Orthorhombic MgZn2SSe2 from first principles

MgZn2SSe2 was built from MgCd2SSe2 (Immm; itself made from CdSe by substitution) by replacing Cd by Zn.

Method
The geometry is from r2SCAN (our DFT code, 500 eV cutoff) under symmetry constraints. Single-point runs followed with the hybrid DD-RSH-CAM+SOC (our DFT code). Values from the hybrid HSE06 (our DFT code) and PBEsol (Quantum ESPRESSO) follow a separate relaxation.

Computing times, on virtual CPUs of a shared AMD EPYC server
Method | k-points | One run
r2SCAN (our DFT code) | 10×10×10 | 94 s on 1 CPU
r2SCAN (GPAW) | 10×10×10 | not given
PBEsol (Quantum ESPRESSO) | 10×10×10 | not given
mTASK (VASP) | 10×10×10 | not given
DD-RSH-CAM+SOC (our DFT code) | 6×6×6 | 2.9 min on 8 CPUs
HSE06 (our DFT code) | 10×10×10 | 49 s on 12 CPUs
One run is the wall time to compute the 6-atom cell from scratch, at fixed geometry with those k-points, plus any analysis of its bands, orbitals and charges, which differs between methods. One run of DD-RSH-CAM+SOC (our DFT code) leaves out the run for its permittivity.

A machine-learned potential finds that this structure, once disturbed, distorts and gains at least 47 meV per atom. The formation energy's elemental references include the S8 molecule. DD-RSH-CAM is a range-separated dielectric-dependent hybrid on PBE, with full exact exchange at short range and a share 1/ε∞ at long range. Its range is here the published mean, and isn't fitted. By the cell's electronic permittivity in r2SCAN, 1/ε∞ is 11.9%.

Properties
Band gap (eV): r2SCAN gives 0.47, HSE06 gives 0.89, PBEsol gives 0.00, DD-RSH-CAM+SOC gives 1.15
Formation energy (eV/atom): r2SCAN gives −0.877, HSE06 gives −0.856, PBEsol gives −0.724
Volume per atom (Å³): r2SCAN gives 18.46, HSE06 gives 18.53, PBEsol gives 18.03
Harmonic-mean hole mass (m_e): r2SCAN gives 0.46

In r2SCAN the gap is indirect; the valence edge is mainly Se p; the conduction edge is mainly Zn s.

Stability
At 0 K, the machine-learned potential PET-MAD-S 1.6 finds it unstable, with imaginary vibration in a supercell of 48 atoms (down to 61i cm⁻¹).

Structure
Orthorhombic, Immm (No. 71), with a = 3.754 Å, b = 5.240 Å, c = 11.258 Å
Mg 2c (0, 0, 1/2)
S 2b (1/2, 0, 0)
Se 4j (0, 1/2, 0.1722)
Zn 4i (0, 0, 0.1577)

Mg has 2 S at 2.62 and 4 Se at 2.70 Å; Zn has 2 S at 2.58 and 4 Se at 2.63 to 2.68 Å.